Crystal record: Hg3Zn2S5 (R3m)

This crystal was modelled from Hg3Zn2Se5 (R3m; itself made from HgSe by substitution) by replacing Se by S.

Method
Our DFT code relaxed the cell in PBEsol, with our DFT code's soft PAW datasets, plane waves to 420 eV, Gaussian smearing of 0.02 eV. That geometry also served for the hybrid HSE06 (our DFT code).

Computing times, on virtual CPUs of a shared AMD EPYC server
Method | k-points | One run
PBEsol (our DFT code) | 7×7×7 | 77 s on 1 CPU
r2SCAN (our DFT code) | 7×7×7 | 3.4 min on 2 CPUs
r2SCAN-L (VASP) | 7×7×7 | not given
HSE06 (our DFT code) | 4×4×4 | 1.7 min on 2 CPUs
HISS+SOC (our DFT code) | 4×4×4 | 5.3 min on 8 CPUs
One run is the wall time to compute the 10-atom cell from scratch, at fixed geometry with those k-points, plus any analysis of its bands, orbitals and charges, which differs between methods.

In a related crystal, the mean lattice thermal conductivity at 300 K still moved with a new fit of force constants to other supercells, with denser k-meshes, and a denser mesh of phonons. Spin-orbit coupling is left out of the properties listed below, though the crystal holds Hg. The formation energy's elemental references include the S8 molecule. For the thermal conductivity, force constants were fitted to randomly displaced supercells, with k-meshes of their own, for the phonons' Boltzmann equation with three-phonon, four-phonon and isotope scattering. The crystal is perfect, ordered and at its 0 K volume, and conduction and scattering by electrons are left out. With r2SCAN or PBEsol, half of about 90 measured crystals came within a fifth and nine in ten within a factor of 2, not counting the softest and most anharmonic, for which no value is given. Heat that tunnels between modes is added, by Wigner's formula. Where a gap was too narrow for Born charges, long-range dipole forces are left out, which in tests changed a value by up to about 10%. A random alloy can conduct several times less than an ordered one, and tens of times less if its masses differ widely. A learned potential lacks long-range dipole forces, and is typically 10 to 25% from DFT.

Properties
Method | Band gap (eV) | Formation energy (eV/atom) | Volume per atom (Å³) | Mean lattice thermal conductivity at 300 K (W/(m K))
PBEsol | 0.00 | −0.417 | 22.77 | 1.13
HSE06 | 1.01 | n/a | n/a | n/a

It has no band gap in PBEsol. The hybrid HISS+SOC in our DFT code disagrees on the band gap, giving 1.39 eV. r2SCAN in our DFT code disagrees on the mean lattice thermal conductivity at 300 K, giving 0.71 W/(m K).

Stability
At 0 K, PBEsol finds no imaginary vibration at the zone centre.

Structure
The crystal is trigonal (R3m). Its primitive cell in extended XYZ format, in Å:
10
Lattice="-3.9863 0 0 1.9931 -3.4522 0 1.9931 1.1507 16.5487" pbc="T T T"
Zn 0 -2.301 16.383
Zn 1.993 -1.151 13.388
S 1.993 -1.151 15.707
S 0 0 12.712
S 0 -2.301 9.167
S -1.993 -1.151 5.644
S 0 0 2.138
Hg 0 0 10.198
Hg 0 -2.301 6.669
Hg -1.993 -1.151 3.148